Relaxed structures: FeIrB

Films of FeIrB were cut with (010) or (100) faces. Each has the bulk's composition, and bare surfaces. Indices refer to the conventional cell of the ordered crystal (Fdd2). The in-plane lattice was held at the bulk's, and all atoms relaxed.

The (010) surface of FeIrB (Fdd2), 9.7 Å film, spin-polarized, relaxed in r2SCAN:
24
Lattice="5.3942 -0.0426 0 -1.4061 5.2079 0 0 0 22.1104" pbc="T T F"
B 2.744 4.408 6.658
Ir 0.173 0.544 7.241
Fe 4.036 2.914 7.301
Ir 2.832 0.556 7.442
Fe 1.474 2.936 7.406
B 0.044 4.4 8.184
B 4.351 1.261 8.735
Fe 2.505 2.237 9.67
Ir -0.233 2.971 9.698
Ir 0.479 0.37 9.95
Fe 1.778 4.793 9.857
B 3.599 3.88 10.813
B 0.849 1.881 11.297
Ir 2.23 3.14 12.161
Fe 2.193 0.35 12.254
Fe 4.93 0.365 12.44
Ir -0.467 3.151 12.413
B 3.519 1.903 13.376
B 0.845 3.781 13.926
Ir 3.221 0.255 14.668
Fe -0.932 4.794 14.704
Fe -0.196 2.059 14.809
Ir 2.476 2.887 14.869
B 1.576 1.187 15.453

The (010) surface of FeIrB (Fdd2), 9.7 Å film, spin-polarized, relaxed in PBEsol:
24
Lattice="5.3353 -0.0001 0 -1.3501 5.1616 0 0 0 22.1104" pbc="T T F"
B 2.729 4.378 6.816
Ir 0.121 0.601 7.314
Fe 4.026 2.931 7.414
Ir 2.746 0.621 7.511
Fe 1.483 2.955 7.54
B 0.072 4.36 8.225
B 4.223 1.277 8.867
Fe 2.501 2.249 9.705
Ir -0.156 2.926 9.732
Fe 1.813 4.802 9.918
Ir 0.533 0.354 9.954
B 3.541 3.891 10.762
B 0.876 1.83 11.349
Fe 2.194 0.388 12.192
Ir 2.2 3.186 12.157
Fe 4.886 0.408 12.405
Ir -0.472 3.17 12.379
B 3.51 1.828 13.243
B 0.857 3.754 13.885
Ir 3.249 0.233 14.599
Fe -0.859 4.763 14.57
Fe -0.176 2.056 14.697
Ir 2.543 2.85 14.796
B 1.552 1.168 15.294

The (100) surface of FeIrB (Fdd2), 8.4 Å film, spin-polarized, relaxed in r2SCAN:
24
Lattice="5.9684 -0.0736 0 -2.3341 5.4936 0 0 0 20.5808" pbc="T T F"
Fe 2.788 2.082 6.736
B -1.03 3.156 6.657
Ir -0.955 5.134 6.951
Ir 5.185 1.187 7.263
B 3.347 0.059 7.517
Fe 0.804 3.348 7.814
Fe 3.826 3.292 8.593
B 0.376 0.11 8.709
Ir 2.118 1.196 9.077
Ir 2.058 5.159 9.349
B 1.785 3.135 9.725
Fe -0.242 2.058 9.897
Fe -1.409 4.805 10.684
B 2.952 0.388 10.855
Ir 3.225 2.412 11.232
Ir 0.951 3.943 11.504
B -0.791 2.856 11.871
Fe 4.993 0.546 11.987
Fe 1.971 0.601 12.767
B 2.18 2.806 13.064
Ir 4.018 3.934 13.318
Ir 0.212 2.387 13.63
Fe 1.621 4.829 13.845
B 0.137 0.409 13.924

The (100) surface of FeIrB (Fdd2), 8.4 Å film, spin-polarized, relaxed in PBEsol:
24
Lattice="5.8551 -0.0005 0 -2.2234 5.4165 0 0 0 20.5808" pbc="T T F"
Fe 2.785 2.112 6.784
B -1.02 3.111 6.75
Ir -0.881 5.079 6.961
Ir 5.172 1.229 7.331
B 3.31 0.111 7.477
Fe 0.864 3.338 7.814
Fe 3.802 3.299 8.637
B 0.412 0.013 8.803
Ir 2.084 1.224 9.058
Ir 2.067 5.155 9.382
B 1.716 3.139 9.697
Fe -0.265 2.085 9.859
Fe -1.376 4.793 10.722
B 2.828 0.431 10.884
Ir 3.178 2.447 11.199
Ir 0.972 3.933 11.523
B -0.7 2.721 11.777
Fe 4.914 0.591 11.944
Fe 1.976 0.629 12.767
B 2.198 2.819 13.104
Ir 4.06 3.937 13.25
Ir 0.23 2.37 13.619
B 0.092 0.403 13.831
Fe 1.673 4.82 13.797
